Relaxed structures: Si

One point defect at a time was put into pure Si: Si vacancy; H interstitial. The perfect cell has 32 atoms. Its lattice was held, and the atoms relaxed.

A neutral H interstitial in Si (Ia-3), 32-atom cell, relaxed in PBE (Quantum ESPRESSO):
{"group": "R-3", "cell": {"a": 9.418, "c": 23.07}, "sites": [["H", "3a", 0, 0, 0], ["Si", "6c", 0, 0, 0.0739], ["Si", "6c", 0, 0, 0.179], ["Si", "6c", 0, 0, 0.3197], ["Si", "6c", 0, 0, 0.4221], ["Si", "18f", 0.0229, 0.7617, 0.44], ["Si", "18f", 0.0269, 0.7609, 0.9391], ["Si", "18f", 0.0366, 0.7666, 0.6915], ["Si", "18f", 0.041, 0.7725, 0.1914]]}
